Relaxed structures: NaAgBaFeV2O8

In NaAgBaFeV2O8, every Fe atom was replaced by Cr, Mn or Co. Each began in the structure of NaAgBaFeV2O8, and the atoms and the lattice relaxed within its symmetry.

NaAgBaCrV2O8 (P3m1), spin-polarized, unstable to distortion according to a learned potential, relaxed in PBEsol (VASP) (doubtful):
{"group": "P3m1", "cell": {"a": 5.502, "c": 6.893}, "sites": [["Ag", "1b", "1/3", "2/3", 0.3327], ["Ba", "1a", 0, 0, 0.0024], ["Cr", "1a", 0, 0, 0.5008], ["Na", "1c", "2/3", "1/3", 0.6585], ["O", "1b", "1/3", "2/3", 0.008], ["O", "1c", "2/3", "1/3", 0.99], ["O", "3d", 0.1627, 0.3254, 0.6693], ["O", "3d", 0.3276, 0.1638, 0.3344], ["V", "1b", "1/3", "2/3", 0.7597], ["V", "1c", "2/3", "1/3", 0.237]]}

NaAgBaMnV2O8 (P3m1), spin-polarized, unstable to distortion according to a learned potential, relaxed in PBEsol (VASP):
{"group": "P3m1", "cell": {"a": 5.614, "c": 6.95}, "sites": [["Ag", "1b", "1/3", "2/3", 0.3404], ["Ba", "1a", 0, 0, 0.0017], ["Mn", "1a", 0, 0, 0.4992], ["Na", "1c", "2/3", "1/3", 0.6567], ["O", "1b", "1/3", "2/3", 0.0156], ["O", "1c", "2/3", "1/3", 0.9835], ["O", "3d", 0.1668, 0.3337, 0.6845], ["O", "3d", 0.3354, 0.1677, 0.3174], ["V", "1b", "1/3", "2/3", 0.7708], ["V", "1c", "2/3", "1/3", 0.2264]]}

NaAgBaCoV2O8 (P3m1), spin-polarized, unstable to distortion according to a learned potential, relaxed in PBEsol (VASP):
{"group": "P3m1", "cell": {"a": 5.55, "c": 6.876}, "sites": [["Ag", "1b", "1/3", "2/3", 0.3389], ["Ba", "1a", 0, 0, 0.0021], ["Co", "1a", 0, 0, 0.5], ["Na", "1c", "2/3", "1/3", 0.6558], ["O", "1b", "1/3", "2/3", 0.0122], ["O", "1c", "2/3", "1/3", 0.9866], ["O", "3d", 0.1656, 0.3311, 0.6764], ["O", "3d", 0.3329, 0.1665, 0.326], ["V", "1b", "1/3", "2/3", 0.7642], ["V", "1c", "2/3", "1/3", 0.233]]}
